Hf2ZrCr2Si3 (Cmcm)

The starting structure is that of Zr3Co2Si3 (Cmcm), with Co replaced by Cr, and the Zr on one of its sites replaced by Hf.

VASP relaxed the atoms and the lattice in PBE, with PBE PAW potentials (Si, Cr_pv, Zr_sv, Hf_pv), a 520 eV cutoff, Gaussian smearing of 0.1 eV and 8×8×2 k-points along the computed cell's own vectors. The spins are collinear and spin–orbit coupling is left out, so no moment has an orbital part. An atom's moment is the part within a sphere round it, so the atoms' moments needn't add up to the cell's.

Computing times, on virtual CPUs of a shared server
Method | k-points | Work | Runs | Total CPU time
PBE (VASP) | 8×8×2 | 1 cell of 16 atoms, relaxed | 5 | 4.4 h
A total includes any relaxation, mostly from another method's geometry, and further runs for band edges, spin states, other properties or references, whose cells and meshes can differ.

The PBE formation energy is against the pure elements, each relaxed by the same method, and has no fitted corrections. In a test on known compounds, such values lay typically 0.05 eV per atom from measured enthalpies, and over 0.18 in one case of ten. It doesn't show whether the crystal is stable against other compounds.

The crystal is orthorhombic, Cmcm (No. 63), with a = 3.555 Å, b = 10.898 Å, c = 13.232 Å. These and the sites are of the conventional cell, and the computed one has 16 atoms.

Element | Site | Position | Spin moment in PBE (μB)
Si | 8f | 0, 0.4006, 0.0418 | 0.00
Si | 4c | 0, 0.6676, 1/4 | 0.00
Cr | 8f | 0, 0.2324, 0.5797 | 0.00
Zr | 4c | 0, 0.3619, 1/4 | 0.00
Hf | 8f | 0, 0.0694, 0.1180 | 0.00

Property | Method and value
Net spin moment of the 16-atom cell | PBE gives 0.00 μB
Formation energy | PBE gives −0.607 eV/atom
Volume | PBE gives 16.02 Å³ per atom

In PBE the state given has no atom with a moment of 0.1 μB or more, and no gap or one of under 0.1 eV. Its spins started with sizes of 3 μB on Cr. The crystal was first relaxed from a start with parallel spins, and two other patterns of signs were then tried at that geometry. Both ended with much the same moments as the first. An order that wasn't tried may lie lower. The relaxation kept the symmetry of the atoms and their starting spins. Any distortions of under 0.02 Å were then averaged out.